Relaxed structures: Ba2SiO4

In Ba2SiO4, a fraction x of the Si atoms was replaced by Sn. Every composition used one cell of 14 atoms with 2 of these sites, and the atoms and the lattice relaxed.

Ba2SiO4 (P21/m), relaxed in r2SCAN+D3(BJ)-ATM (our DFT code):
{"group": "P2_1/m", "cell": {"a": 5.75, "b": 5.756, "c": 7.645, "beta": 107.22}, "sites": [["Ba", "2e", 0.2028, 0.75, 0.0226], ["Ba", "2e", 0.2915, 0.75, 0.5582], ["O", "2e", 0.3421, 0.25, 0.0043], ["O", "2e", 0.4249, 0.25, 0.671], ["O", "4f", 0.0424, 0.0227, 0.7253], ["Si", "2e", 0.2195, 0.25, 0.7811]]}

Ba2SiO4 (P21/m), relaxed in OFR2 (VASP):
{"group": "P2_1/m", "cell": {"a": 5.729, "b": 5.731, "c": 7.594, "beta": 107.38}, "sites": [["Ba", "2e", 0.2025, 0.75, 0.0229], ["Ba", "2e", 0.2908, 0.75, 0.5585], ["O", "2e", 0.3457, 0.25, 0.0085], ["O", "2e", 0.4274, 0.25, 0.6693], ["O", "4f", 0.0407, 0.0203, 0.725], ["Si", "2e", 0.2209, 0.25, 0.7817]]}

Ba4SnSiO8 (Pm), unstable to distortion according to a learned potential, relaxed in HSE06 (our DFT code):
{"group": "Pm", "cell": {"a": 6.011, "b": 6.178, "c": 7.524, "beta": 109.83}, "sites": [["Ba", "1a", 0.7226, 0, 0.4456], ["Ba", "1a", 0.8142, 0, 0.9743], ["Ba", "1b", 0.1702, 0.5, 0.0089], ["Ba", "1b", 0.2987, 0.5, 0.5739], ["O", "1a", 0.3934, 0, 0.0246], ["O", "1a", 0.4319, 0, 0.677], ["O", "1b", 0.5196, 0.5, 0.3376], ["O", "1b", 0.603, 0.5, 0.93], ["O", "2c", 0.0681, 0.2103, 0.7416], ["O", "2c", 0.9582, 0.2545, 0.2719], ["Si", "1a", 0.249, 0, 0.7965], ["Sn", "1b", 0.7448, 0.5, 0.2046]]}

Ba4SnSiO8 (Pm), unstable to distortion according to a learned potential, relaxed in PBEsol (our DFT code):
{"group": "Pm", "cell": {"a": 5.953, "b": 6.076, "c": 7.492, "beta": 110.31}, "sites": [["Ba", "1a", 0.7129, 0, 0.4415], ["Ba", "1a", 0.8154, 0, 0.9733], ["Ba", "1b", 0.1699, 0.5, 0.0102], ["Ba", "1b", 0.2989, 0.5, 0.575], ["O", "1a", 0.3927, 0, 0.027], ["O", "1a", 0.4304, 0, 0.6742], ["O", "1b", 0.5213, 0.5, 0.3414], ["O", "1b", 0.6077, 0.5, 0.9274], ["O", "2c", 0.0611, 0.2145, 0.7387], ["O", "2c", 0.9672, 0.2495, 0.2757], ["Si", "1a", 0.2454, 0, 0.7946], ["Sn", "1b", 0.7488, 0.5, 0.2066]]}

Ba4SnSiO8 (Pm), unstable to distortion according to a learned potential, relaxed in r2SCAN+D3(BJ)-ATM (our DFT code):
{"group": "Pm", "cell": {"a": 5.936, "b": 6.09, "c": 7.573, "beta": 110.69}, "sites": [["Ba", "1a", 0.7019, 0, 0.4384], ["Ba", "1a", 0.8184, 0, 0.9762], ["Ba", "1b", 0.1671, 0.5, 0.0069], ["Ba", "1b", 0.3054, 0.5, 0.5774], ["O", "1a", 0.3834, 0, 0.022], ["O", "1a", 0.4278, 0, 0.6768], ["O", "1b", 0.524, 0.5, 0.3391], ["O", "1b", 0.6205, 0.5, 0.9333], ["O", "2c", 0.0575, 0.2138, 0.7353], ["O", "2c", 0.9708, 0.2495, 0.2788], ["Si", "1a", 0.2399, 0, 0.7915], ["Sn", "1b", 0.7548, 0.5, 0.2101]]}

Ba4SnSiO8 (Pm), unstable to distortion according to a learned potential, relaxed in OFR2 (VASP):
{"group": "Pm", "cell": {"a": 5.92, "b": 6.05, "c": 7.525, "beta": 110.64}, "sites": [["Ba", "1a", 0.704, 0, 0.4385], ["Ba", "1a", 0.8167, 0, 0.9747], ["Ba", "1b", 0.169, 0.5, 0.0088], ["Ba", "1b", 0.3027, 0.5, 0.5768], ["O", "1a", 0.3872, 0, 0.0255], ["O", "1a", 0.429, 0, 0.674], ["O", "1b", 0.5229, 0.5, 0.3415], ["O", "1b", 0.6164, 0.5, 0.93], ["O", "2c", 0.0554, 0.2163, 0.7353], ["O", "2c", 0.9732, 0.247, 0.2789], ["Si", "1a", 0.2407, 0, 0.792], ["Sn", "1b", 0.7543, 0.5, 0.2098]]}

Ba2SnO4 (P21/m), unstable to distortion according to a learned potential, relaxed in PBEsol (our DFT code):
{"group": "P2_1/m", "cell": {"a": 6.308, "b": 6.377, "c": 7.359, "beta": 110.31}, "sites": [["Ba", "2e", 0.1678, 0.75, 0.0224], ["Ba", "2e", 0.2796, 0.75, 0.5617], ["O", "2e", 0.4607, 0.25, 0.0801], ["O", "2e", 0.4762, 0.25, 0.654], ["O", "4f", 0.0516, 0.0186, 0.7445], ["Sn", "2e", 0.2735, 0.25, 0.8039]]}

Ba2SnO4 (P21/m), unstable to distortion according to a learned potential, relaxed in r2SCAN (our DFT code):
{"group": "P2_1/m", "cell": {"a": 6.332, "b": 6.418, "c": 7.446, "beta": 110.52}, "sites": [["Ba", "2e", 0.1674, 0.75, 0.0208], ["Ba", "2e", 0.2844, 0.75, 0.5631], ["O", "2e", 0.4521, 0.25, 0.0759], ["O", "2e", 0.4726, 0.25, 0.6557], ["O", "4f", 0.0514, 0.0193, 0.7435], ["Sn", "2e", 0.2699, 0.25, 0.8019]]}
